Computed properties of Cd2Ge (Fm-3m)

This crystal was derived from Mg2Ge (Fm-3m) by replacing Mg by Cd.

We optimised the atoms and lattice with plane-wave r2SCAN in our DFT code, keeping the symmetry. For comparison we relaxed it with PBEsol (our DFT code), the machine-learned potential PET-OMat-S and revTPSS (VASP).

Computing times, on virtual CPUs of a shared Intel Xeon (Granite Rapids) server
Method | k-points | One run
r2SCAN (our DFT code) | 11×11×11 | 11 s on 1 CPU
r2SCAN (GPAW) | 11×11×11 | not given
PBEsol (our DFT code) | 11×11×11 | 6.4 s on 1 CPU
revTPSS (VASP) | 11×11×11 | not given
PET-OMat-S | n/a | under 1 s on 1 CPU
One run is the wall time to compute the 3-atom cell from scratch, at fixed geometry with those k-points, plus any analysis of its bands, orbitals and charges, which differs between methods.

A machine-learned potential finds that this structure, once disturbed, distorts and gains at least 8 meV per atom. The density of states is a broadened average over interpolated bands, and can be 20% or more from the value at the Fermi level itself.

data_Cd2Ge
_symmetry_space_group_name_H-M 'Fm-3m'
_symmetry_Int_Tables_number 225
_cell_length_a 6.53
_cell_length_b 6.53
_cell_length_c 6.53
_cell_angle_alpha 90
_cell_angle_beta 90
_cell_angle_gamma 90
loop_
_atom_site_label
_atom_site_fract_x
_atom_site_fract_y
_atom_site_fract_z
Cd1 0.25 0.25 0.25
Ge1 0 0 0

At 0 K, PBEsol finds no imaginary vibration at the zone centre, though PET-OMat-S finds almost no stiffness against one strain. In r2SCAN it is unstable against its elements.

Formation energy (eV/atom): r2SCAN gives 0.091, PBEsol gives 0.103, PET-OMat-S gives 0.112, revTPSS gives 0.129
Volume per atom (Å³): r2SCAN gives 23.20, PBEsol gives 22.64, PET-OMat-S gives 24.15, revTPSS gives 22.13
Bulk modulus (GPa): r2SCAN gives 56, PBEsol gives 57
Density of states at E_F (states/eV per atom): r2SCAN gives 0.21, PBEsol gives 0.24, revTPSS gives 0.23
Shear modulus (GPa): r2SCAN gives 14, PBEsol gives 11
Debye temperature from elasticity (K): r2SCAN gives 168, PBEsol gives 147

It has no band gap in r2SCAN, and the states at the Fermi level are mainly Cd s and Ge p.